Relaxed structures: Mg2SnSiN4

Biaxial strain was applied to Mg2SnSiN4 in the (001) plane. Positive strain is tensile. The atoms and the rest of the lattice relaxed, so that the only stress is the imposed one.

Mg2SnSiN4 (I-4), relaxed in r2SCAN (our DFT code):
{"group": "I-4", "cell": {"a": 4.701, "c": 8.817}, "sites": [["Mg", "2a", 0, 0, 0], ["Mg", "2c", 0, 0.5, 0.25], ["N", "8g", 0.2178, 0.78, 0.6126], ["Si", "2b", 0, 0, 0.5], ["Sn", "2d", 0, 0.5, 0.75]]}

Mg2SnSiN4 (I-4), relaxed in vdW-DF2 (VASP):
{"group": "I-4", "cell": {"a": 4.769, "c": 9.069}, "sites": [["Mg", "2a", 0, 0, 0], ["Mg", "2c", 0, 0.5, 0.25], ["N", "8g", 0.2169, 0.2215, 0.3885], ["Si", "2b", 0, 0, 0.5], ["Sn", "2d", 0, 0.5, 0.75]]}

Mg2SnSiN4 (I-4), relaxed in PBEsol+D3 (SIESTA):
{"group": "I-4", "cell": {"a": 4.759, "c": 8.663}, "sites": [["Mg", "2a", 0, 0, 0], ["Mg", "2c", 0, 0.5, 0.25], ["N", "8g", 0.2198, 0.22, 0.3879], ["Si", "2b", 0, 0, 0.5], ["Sn", "2d", 0, 0.5, 0.75]]}

Mg2SnSiN4 (I-4), -1.5% biaxial strain in the (001) plane, relaxed in r2SCAN (our DFT code):
{"group": "I-4", "cell": {"a": 4.631, "c": 8.986}, "sites": [["Mg", "2a", 0, 0, 0], ["Mg", "2c", 0, 0.5, 0.25], ["N", "8g", 0.219, 0.78, 0.6127], ["Si", "2b", 0, 0, 0.5], ["Sn", "2d", 0, 0.5, 0.75]]}

Mg2SnSiN4 (I-4), -1.5% biaxial strain in the (001) plane, relaxed in PBEsol (our DFT code):
{"group": "I-4", "cell": {"a": 4.642, "c": 8.975}, "sites": [["Mg", "2a", 0, 0, 0], ["Mg", "2c", 0, 0.5, 0.25], ["N", "8g", 0.2193, 0.7797, 0.6127], ["Si", "2b", 0, 0, 0.5], ["Sn", "2d", 0, 0.5, 0.75]]}

Mg2SnSiN4 (I-4), -1.5% biaxial strain in the (001) plane, relaxed in vdW-DF2 (VASP):
{"group": "I-4", "cell": {"a": 4.697, "c": 9.228}, "sites": [["Mg", "2a", 0, 0, 0], ["Mg", "2c", 0, 0.5, 0.25], ["N", "8g", 0.2171, 0.2228, 0.3884], ["Si", "2b", 0, 0, 0.5], ["Sn", "2d", 0, 0.5, 0.75]]}

Mg2SnSiN4 (I-4), -1.5% biaxial strain in the (001) plane, relaxed in PBEsol+D3 (SIESTA):
{"group": "I-4", "cell": {"a": 4.688, "c": 8.865}, "sites": [["Mg", "2a", 0, 0, 0], ["Mg", "2c", 0, 0.5, 0.25], ["N", "8g", 0.2197, 0.2211, 0.3877], ["Si", "2b", 0, 0, 0.5], ["Sn", "2d", 0, 0.5, 0.75]]}

Mg2SnSiN4 (I-4), -3% biaxial strain in the (001) plane, relaxed in r2SCAN (our DFT code):
{"group": "I-4", "cell": {"a": 4.561, "c": 9.147}, "sites": [["Mg", "2a", 0, 0, 0], ["Mg", "2c", 0, 0.5, 0.25], ["N", "8g", 0.2201, 0.2203, 0.3872], ["Si", "2b", 0, 0, 0.5], ["Sn", "2d", 0, 0.5, 0.75]]}

Mg2SnSiN4 (I-4), -3% biaxial strain in the (001) plane, relaxed in vdW-DF2 (VASP):
{"group": "I-4", "cell": {"a": 4.625, "c": 9.374}, "sites": [["Mg", "2a", 0, 0, 0], ["Mg", "2c", 0, 0.5, 0.25], ["N", "8g", 0.2172, 0.2241, 0.3883], ["Si", "2b", 0, 0, 0.5], ["Sn", "2d", 0, 0.5, 0.75]]}

Mg2SnSiN4 (I-4), -3% biaxial strain in the (001) plane, relaxed in PBEsol+D3 (SIESTA):
{"group": "I-4", "cell": {"a": 4.616, "c": 9.053}, "sites": [["Mg", "2a", 0, 0, 0], ["Mg", "2c", 0, 0.5, 0.25], ["N", "8g", 0.2196, 0.2223, 0.3876], ["Si", "2b", 0, 0, 0.5], ["Sn", "2d", 0, 0.5, 0.75]]}

Mg2SnSiN4 (I-4), -4.5% biaxial strain in the (001) plane, relaxed in r2SCAN (our DFT code):
{"group": "I-4", "cell": {"a": 4.49, "c": 9.297}, "sites": [["Mg", "2a", 0, 0, 0], ["Mg", "2c", 0, 0.5, 0.25], ["N", "8g", 0.2201, 0.2216, 0.3871], ["Si", "2b", 0, 0, 0.5], ["Sn", "2d", 0, 0.5, 0.75]]}

Mg2SnSiN4 (I-4), -4.5% biaxial strain in the (001) plane, relaxed in PBEsol (our DFT code):
{"group": "I-4", "cell": {"a": 4.501, "c": 9.299}, "sites": [["Mg", "2a", 0, 0, 0], ["Mg", "2c", 0, 0.5, 0.25], ["N", "8g", 0.2203, 0.2219, 0.3871], ["Si", "2b", 0, 0, 0.5], ["Sn", "2d", 0, 0.5, 0.75]]}

Mg2SnSiN4 (I-4), -4.5% biaxial strain in the (001) plane, relaxed in LDA (VASP):
{"group": "I-4", "cell": {"a": 4.465, "c": 9.276}, "sites": [["Mg", "2a", 0, 0, 0], ["Mg", "2c", 0, 0.5, 0.25], ["N", "8g", 0.2195, 0.2239, 0.3873], ["Si", "2b", 0, 0, 0.5], ["Sn", "2d", 0, 0.5, 0.75]]}

Mg2SnSiN4 (I-4), -4.5% biaxial strain in the (001) plane, relaxed in vdW-DF2 (VASP):
{"group": "I-4", "cell": {"a": 4.554, "c": 9.512}, "sites": [["Mg", "2a", 0, 0, 0], ["Mg", "2c", 0, 0.5, 0.25], ["N", "8g", 0.2173, 0.2254, 0.3882], ["Si", "2b", 0, 0, 0.5], ["Sn", "2d", 0, 0.5, 0.75]]}

Mg2SnSiN4 (I-4), -4.5% biaxial strain in the (001) plane, relaxed in PBEsol+D3 (SIESTA):
{"group": "I-4", "cell": {"a": 4.545, "c": 9.229}, "sites": [["Mg", "2a", 0, 0, 0], ["Mg", "2c", 0, 0.5, 0.25], ["N", "8g", 0.2196, 0.2235, 0.3874], ["Si", "2b", 0, 0, 0.5], ["Sn", "2d", 0, 0.5, 0.75]]}

Mg2SnSiN4 (I-4), -4.5% biaxial strain in the (001) plane, other dimensions held, relaxed in r2SCAN (our DFT code):
{"group": "I-4", "cell": {"a": 4.49, "c": 8.815}, "sites": [["Mg", "2a", 0, 0, 0], ["Mg", "2c", 0, 0.5, 0.25], ["N", "8g", 0.2199, 0.2244, 0.3874], ["Si", "2b", 0, 0, 0.5], ["Sn", "2d", 0, 0.5, 0.75]]}

Mg2SnSiN4 (I-4), -4.5% biaxial strain in the (001) plane, other dimensions held, relaxed in PBEsol (our DFT code):
{"group": "I-4", "cell": {"a": 4.501, "c": 8.795}, "sites": [["Mg", "2a", 0, 0, 0], ["Mg", "2c", 0, 0.5, 0.25], ["N", "8g", 0.2203, 0.2248, 0.3874], ["Si", "2b", 0, 0, 0.5], ["Sn", "2d", 0, 0.5, 0.75]]}

Mg2SnSiN4 (I-4), -4.5% biaxial strain in the (001) plane, other dimensions held, relaxed in vdW-DF2 (VASP):
{"group": "I-4", "cell": {"a": 4.554, "c": 9.073}, "sites": [["Mg", "2a", 0, 0, 0], ["Mg", "2c", 0, 0.5, 0.25], ["N", "8g", 0.2174, 0.2268, 0.3883], ["Si", "2b", 0, 0, 0.5], ["Sn", "2d", 0, 0.5, 0.75]]}

Mg2SnSiN4 (I-4), -4.5% biaxial strain in the (001) plane, other dimensions held, relaxed in PBEsol+D3 (SIESTA):
{"group": "I-4", "cell": {"a": 4.545, "c": 8.662}, "sites": [["Mg", "2a", 0, 0, 0], ["Mg", "2c", 0, 0.5, 0.25], ["N", "8g", 0.2197, 0.2265, 0.3879], ["Si", "2b", 0, 0, 0.5], ["Sn", "2d", 0, 0.5, 0.75]]}
